Relaxed structures: Nb3Si2

In Nb3Si2, one Nb atom in 18 (6-fold site) was replaced by Ca or Ni. All runs used one cell of 30 atoms, in which the atoms and the lattice relaxed.

Ca substituting for Nb (6-fold site) in Nb3Si2 (P4/mbm), 1 in 18, relaxed in r2SCAN (VASP):
{"group": "Amm2", "cell": {"a": 10.601, "b": 9.526, "c": 9.585}, "sites": [["Ca", "2a", 0, 0, 0.6756], ["Nb", "2a", 0, 0, 0.3237], ["Nb", "4c", 0.3349, 0, 0.3261], ["Nb", "4c", 0.3356, 0, 0.6714], ["Nb", "4d", 0, 0.1711, 0.0025], ["Nb", "4e", 0.5, 0.2496, 0.7494], ["Nb", "8f", 0.1736, 0.2482, 0.2495], ["Nb", "8f", 0.3365, 0.1718, 0.0015], ["Si", "2b", 0.5, 0, 0.1274], ["Si", "2b", 0.5, 0, 0.8732], ["Si", "4c", 0.1686, 0, 0.1269], ["Si", "4c", 0.173, 0, 0.8773], ["Si", "4e", 0.5, 0.1264, 0.4987], ["Si", "8f", 0.1697, 0.1281, 0.4978]]}

Ca substituting for Nb (6-fold site) in Nb3Si2 (P4/mbm), 1 in 18, relaxed in PBEsol (VASP):
{"group": "Amm2", "cell": {"a": 10.499, "b": 9.483, "c": 9.542}, "sites": [["Ca", "2a", 0, 0, 0.6753], ["Nb", "2a", 0, 0, 0.3243], ["Nb", "4c", 0.3345, 0, 0.3266], ["Nb", "4c", 0.3354, 0, 0.671], ["Nb", "4d", 0, 0.1707, 0.0023], ["Nb", "4e", 0.5, 0.2496, 0.7495], ["Nb", "8f", 0.1732, 0.2483, 0.2497], ["Nb", "8f", 0.3361, 0.1715, 0.0014], ["Si", "2b", 0.5, 0, 0.128], ["Si", "2b", 0.5, 0, 0.8726], ["Si", "4c", 0.1684, 0, 0.1273], ["Si", "4c", 0.1725, 0, 0.8761], ["Si", "4e", 0.5, 0.1271, 0.4988], ["Si", "8f", 0.1691, 0.1285, 0.4981]]}

Ni substituting for Nb (6-fold site) in Nb3Si2 (P4/mbm), 1 in 18, relaxed in r2SCAN (VASP):
{"group": "Amm2", "cell": {"a": 10.36, "b": 9.543, "c": 9.523}, "sites": [["Nb", "2a", 0, 0, 0.3227], ["Nb", "4c", 0.3308, 0, 0.6761], ["Nb", "4c", 0.3333, 0, 0.3322], ["Nb", "4d", 0, 0.172, 0.0111], ["Nb", "4e", 0.5, 0.2495, 0.2517], ["Nb", "8f", 0.1639, 0.249, 0.7536], ["Nb", "8f", 0.3321, 0.1719, 0.0004], ["Ni", "2a", 0, 0, 0.6211], ["Si", "2b", 0.5, 0, 0.1287], ["Si", "2b", 0.5, 0, 0.8757], ["Si", "4c", 0.1444, 0, 0.8622], ["Si", "4c", 0.1705, 0, 0.126], ["Si", "4e", 0.5, 0.1268, 0.5032], ["Si", "8f", 0.1641, 0.1256, 0.5027]]}

Ni substituting for Nb (6-fold site) in Nb3Si2 (P4/mbm), 1 in 18, relaxed in PBEsol (VASP):
{"group": "Amm2", "cell": {"a": 10.262, "b": 9.508, "c": 9.481}, "sites": [["Nb", "2a", 0, 0, 0.3233], ["Nb", "4c", 0.3307, 0, 0.6763], ["Nb", "4c", 0.3332, 0, 0.3327], ["Nb", "4d", 0, 0.1716, 0.0121], ["Nb", "4e", 0.5, 0.2496, 0.2514], ["Nb", "8f", 0.164, 0.2492, 0.7536], ["Nb", "8f", 0.3319, 0.1712, 0.9997], ["Ni", "2a", 0, 0, 0.6245], ["Si", "2b", 0.5, 0, 0.1292], ["Si", "2b", 0.5, 0, 0.875], ["Si", "4c", 0.1417, 0, 0.8597], ["Si", "4c", 0.1709, 0, 0.1263], ["Si", "4e", 0.5, 0.1276, 0.5032], ["Si", "8f", 0.1641, 0.1261, 0.5029]]}
